Na2TaO3 (C2/m)

Na2TaO3 was modelled from Na2IrO3 (C2/m) by replacing Ir by Ta.

Method
VASP relaxed the cell in r2SCAN, with PBE PAW potentials (O, Na_pv, Ta_pv), a 520 eV cutoff, Gaussian smearing of 0.1 eV. That geometry also served for the hybrid HSEsol (VASP). A copy was also relaxed with PBEsol (Quantum ESPRESSO) and the machine-learned potential PET-OMat-S.

Computing times, on virtual CPUs of a shared Intel Xeon server
Method | k-points | One run
r2SCAN (VASP) | 7×7×6 | not given
r2SCAN (GPAW) | 7×7×6 | 10 min on 8 CPUs
PBEsol (Quantum ESPRESSO) | 7×7×6 | not given
rSCAN (VASP) | 7×7×6 | not given
HSEsol (VASP) | 4×4×3 | not given
PET-OMat-S | n/a | under 1 s on 1 CPU
One run is the wall time to compute the 12-atom cell from scratch, at fixed geometry with those k-points, plus any analysis of its bands, orbitals and charges, which differs between methods.

Structure
{"space_group": "C2/m (No. 12)", "abc_angstrom": [5.503, 9.119, 5.798], "angles": [90, 107.03, 90], "sites": [["O", "8j", 0.2718, 0.1815, 0.2041], ["O", "4i", 0.7318, 0, 0.2394], ["Na", "2a", 0, 0, 0], ["Na", "2d", 0, 0.5, 0.5], ["Na", "4h", 0, 0.1616, 0.5], ["Ta", "4g", 0, 0.3519, 0]]}

Na has 6 O at 2.24 to 2.59 Å; Ta has 6 O at 1.99 to 2.24 Å.

Stability
At 0 K, PET-OMat-S finds no imaginary vibration in a supercell of 48 atoms.

Properties
Property | Method and value
Band gap (eV) | r2SCAN gives 0.99, HSEsol gives 1.74, PBEsol gives 0.59
Formation energy (eV/atom) | r2SCAN gives −2.424, PBEsol gives −2.212
Volume per atom (Å³) | r2SCAN gives 11.59, PBEsol gives 11.67, PET-OMat-S gives 12.05
Bulk modulus (GPa) | PET-OMat-S gives 89
Harmonic-mean electron mass (m_e) | r2SCAN gives 2.152
Harmonic-mean hole mass (m_e) | r2SCAN gives 1.83

In r2SCAN the gap is indirect; the valence edge is mainly Ta d; the conduction edge is mainly Ta d.